Relaxed structures: BiTaO4

In BiTaO4, every O atom was replaced by S or Se. Each began in the structure of BiTaO4, and the atoms and the lattice relaxed within its symmetry.

BiTaSe4 (Cmmm), unstable to distortion according to a learned potential, relaxed in PBE (VASP):
{"group": "Cmmm", "cell": {"a": 9.358, "b": 9.53, "c": 3.878}, "sites": [["Bi", "2c", 0, 0.5, 0.5], ["Se", "4g", 0.2254, 0.5, 0], ["Se", "4j", 0, 0.1818, 0.5], ["Ta", "2a", 0, 0, 0]]}
